Relaxed structures: ZrO2

Shear strain was applied to ZrO2 between [010] and [001]. The strain is the decrease of the right angle between them, in hundredths of a radian. Only the atoms relaxed in the strained cells.

ZrO2 (P21/c), +1.2% shear strain between [010] and [001], relaxed in PBE (VASP):
{"group": "P-1", "cell": {"a": 5.191, "b": 5.245, "c": 5.38, "alpha": 89.31, "beta": 80.34, "gamma": 89.88}, "sites": [["O", "2i", 0.0652, 0.3266, 0.6504], ["O", "2i", 0.0653, 0.1732, 0.1502], ["O", "2i", 0.4507, 0.757, 0.5242], ["O", "2i", 0.4512, 0.7434, 0.0244], ["Zr", "2i", 0.2749, 0.4554, 0.2896], ["Zr", "2i", 0.2766, 0.0425, 0.7902]]}

ZrO2 (P21/c), +2.4% shear strain between [010] and [001], relaxed in PBE (VASP):
{"group": "P-1", "cell": {"a": 5.191, "b": 5.246, "c": 5.38, "alpha": 88.62, "beta": 80.34, "gamma": 89.77}, "sites": [["O", "2i", 0.065, 0.3264, 0.6504], ["O", "2i", 0.0652, 0.1733, 0.1501], ["O", "2i", 0.4507, 0.7572, 0.5245], ["O", "2i", 0.4515, 0.7435, 0.0248], ["Zr", "2i", 0.2739, 0.4542, 0.2892], ["Zr", "2i", 0.2775, 0.0416, 0.7903]]}

ZrO2 (P21/c), +3.6% shear strain between [010] and [001], relaxed in PBE (VASP):
{"group": "P-1", "cell": {"a": 5.191, "b": 5.246, "c": 5.38, "alpha": 87.94, "beta": 80.34, "gamma": 89.65}, "sites": [["O", "2i", 0.0646, 0.3258, 0.6501], ["O", "2i", 0.0648, 0.1737, 0.1496], ["O", "2i", 0.4509, 0.7573, 0.525], ["O", "2i", 0.4521, 0.7437, 0.0254], ["Zr", "2i", 0.2728, 0.453, 0.2887], ["Zr", "2i", 0.2783, 0.0407, 0.7903]]}
